Relaxed structures: RbAmO2F2

Biaxial strain was applied to RbAmO2F2 in the (11-20) plane. Positive strain is tensile. The atoms and the rest of the lattice relaxed, so that the only stress is the imposed one.

RbAmO2F2 (R-3m), +0.75% biaxial strain in the (11-20) plane, spin-polarized, relaxed in PBEsol:
{"group": "C2/m", "cell": {"a": 7.382, "b": 4.204, "c": 7.085, "beta": 110.32}, "sites": [["Am", "2a", 0, 0, 0], ["F", "4i", 0.1541, 0.5, 0.9636], ["O", "4i", 0.0934, 0, 0.2755], ["Rb", "2d", 0, 0.5, 0.5]]}

RbAmO2F2 (R-3m), +1.5% biaxial strain in the (11-20) plane, spin-polarized, relaxed in PBEsol:
{"group": "C2/m", "cell": {"a": 7.437, "b": 4.179, "c": 7.138, "beta": 110.32}, "sites": [["Am", "2a", 0, 0, 0], ["F", "4i", 0.1537, 0.5, 0.9637], ["O", "4i", 0.0943, 0, 0.2737], ["Rb", "2d", 0, 0.5, 0.5]]}

RbAmO2F2 (R-3m), +2.25% biaxial strain in the (11-20) plane, spin-polarized, relaxed in PBEsol (doubtful):
{"group": "C2/m", "cell": {"a": 7.492, "b": 4.155, "c": 7.191, "beta": 110.32}, "sites": [["Am", "2a", 0, 0, 0], ["F", "4i", 0.1532, 0.5, 0.9639], ["O", "4i", 0.095, 0, 0.2719], ["Rb", "2d", 0, 0.5, 0.5]]}

RbAmO2F2 (R-3m), +2.25% biaxial strain in the (11-20) plane, spin-polarized, relaxed in r2SCAN (doubtful: the cells may be in different spin or electronic states, so their differences needn't come from the stated change):
{"group": "C2/m", "cell": {"a": 7.56, "b": 4.137, "c": 7.213, "beta": 110.45}, "sites": [["Am", "2a", 0, 0, 0], ["F", "4i", 0.1495, 0.5, 0.9589], ["O", "4i", 0.0979, 0, 0.2711], ["Rb", "2d", 0, 0.5, 0.5]]}

RbAmO2F2 (R-3m), +2.25% biaxial strain in the (11-20) plane, other dimensions held, spin-polarized, relaxed in PBEsol:
{"group": "C2/m", "cell": {"a": 7.492, "b": 4.231, "c": 7.191, "beta": 110.32}, "sites": [["Am", "2a", 0, 0, 0], ["F", "4i", 0.1545, 0.5, 0.9663], ["O", "4i", 0.0929, 0, 0.2717], ["Rb", "2d", 0, 0.5, 0.5]]}
